Relaxed structures: NbSSe

In NbSSe at 1 GPa, every Nb atom was replaced by Mo, Ta or W. Each began in the structure of NbSSe, and the atoms and the lattice relaxed at 1 GPa within its symmetry.

NbSSe (P63mc), at 1 GPa, relaxed in vdW-DF-C09 (SIESTA):
{"group": "P6_3mc", "cell": {"a": 3.361, "c": 12.183}, "sites": [["Nb", "2b", "1/3", "2/3", 0.7563], ["S", "2b", "1/3", "2/3", 0.3807], ["Se", "2b", "1/3", "2/3", 0.113]]}

MoSSe (P63mc), at 1 GPa, relaxed in vdW-DF-C09 (SIESTA):
{"group": "P6_3mc", "cell": {"a": 3.214, "c": 12.289}, "sites": [["Mo", "2b", "1/3", "2/3", 0.7553], ["S", "2b", "1/3", "2/3", 0.3805], ["Se", "2b", "1/3", "2/3", 0.1142]]}

TaSSe (P63mc), at 1 GPa, relaxed in r2SCAN+D3(BJ) (VASP):
{"group": "P6_3mc", "cell": {"a": 3.374, "c": 12.444}, "sites": [["S", "2b", "1/3", "2/3", 0.3763], ["Se", "2b", "1/3", "2/3", 0.1183], ["Ta", "2b", "1/3", "2/3", 0.7555]]}

TaSSe (P63mc), at 1 GPa, relaxed in rev-vdW-DF2 (VASP):
{"group": "P6_3mc", "cell": {"a": 3.37, "c": 12.429}, "sites": [["S", "2b", "1/3", "2/3", 0.3779], ["Se", "2b", "1/3", "2/3", 0.1164], ["Ta", "2b", "1/3", "2/3", 0.7557]]}

TaSSe (P63mc), at 1 GPa, relaxed in vdW-DF-C09 (SIESTA):
{"group": "P6_3mc", "cell": {"a": 3.355, "c": 12.176}, "sites": [["S", "2b", "1/3", "2/3", 0.3806], ["Se", "2b", "1/3", "2/3", 0.1132], ["Ta", "2b", "1/3", "2/3", 0.7562]]}

WSSe (P63mc), at 1 GPa, relaxed in r2SCAN+D3(BJ) (VASP):
{"group": "P6_3mc", "cell": {"a": 3.223, "c": 12.531}, "sites": [["S", "2b", "1/3", "2/3", 0.3766], ["Se", "2b", "1/3", "2/3", 0.1188], ["W", "2b", "1/3", "2/3", 0.7546]]}

WSSe (P63mc), at 1 GPa, relaxed in rev-vdW-DF2 (VASP):
{"group": "P6_3mc", "cell": {"a": 3.225, "c": 12.53}, "sites": [["S", "2b", "1/3", "2/3", 0.378], ["Se", "2b", "1/3", "2/3", 0.1172], ["W", "2b", "1/3", "2/3", 0.7548]]}

WSSe (P63mc), at 1 GPa, relaxed in vdW-DF-C09 (SIESTA):
{"group": "P6_3mc", "cell": {"a": 3.217, "c": 12.315}, "sites": [["S", "2b", "1/3", "2/3", 0.3809], ["Se", "2b", "1/3", "2/3", 0.1138], ["W", "2b", "1/3", "2/3", 0.7553]]}
